Relaxed structures: FeNi5

Hydrostatic pressure was applied to FeNi5. The atoms and the lattice relaxed at each pressure.

FeNi5 (P-3m1), at 2 GPa, spin-polarized, relaxed in PBE (VASP):
{"group": "P-3m1", "cell": {"a": 2.487, "c": 12.217}, "sites": [["Fe", "1b", 0, 0, 0.5], ["Ni", "1a", 0, 0, 0], ["Ni", "2d", "1/3", "2/3", 0.1652], ["Ni", "2d", "1/3", "2/3", 0.6674]]}

FeNi5 (P-3m1), at 4 GPa, spin-polarized, relaxed in PBE (VASP):
{"group": "P-3m1", "cell": {"a": 2.479, "c": 12.176}, "sites": [["Fe", "1b", 0, 0, 0.5], ["Ni", "1a", 0, 0, 0], ["Ni", "2d", "1/3", "2/3", 0.1652], ["Ni", "2d", "1/3", "2/3", 0.6674]]}

FeNi5 (P-3m1), at 6 GPa, spin-polarized, relaxed in PBE (VASP):
{"group": "P-3m1", "cell": {"a": 2.472, "c": 12.139}, "sites": [["Fe", "1b", 0, 0, 0.5], ["Ni", "1a", 0, 0, 0], ["Ni", "2d", "1/3", "2/3", 0.1652], ["Ni", "2d", "1/3", "2/3", 0.6674]]}

FeNi5 (P-3m1), at 8 GPa, spin-polarized, relaxed in PBE (VASP):
{"group": "P-3m1", "cell": {"a": 2.464, "c": 12.103}, "sites": [["Fe", "1b", 0, 0, 0.5], ["Ni", "1a", 0, 0, 0], ["Ni", "2d", "1/3", "2/3", 0.1653], ["Ni", "2d", "1/3", "2/3", 0.6674]]}
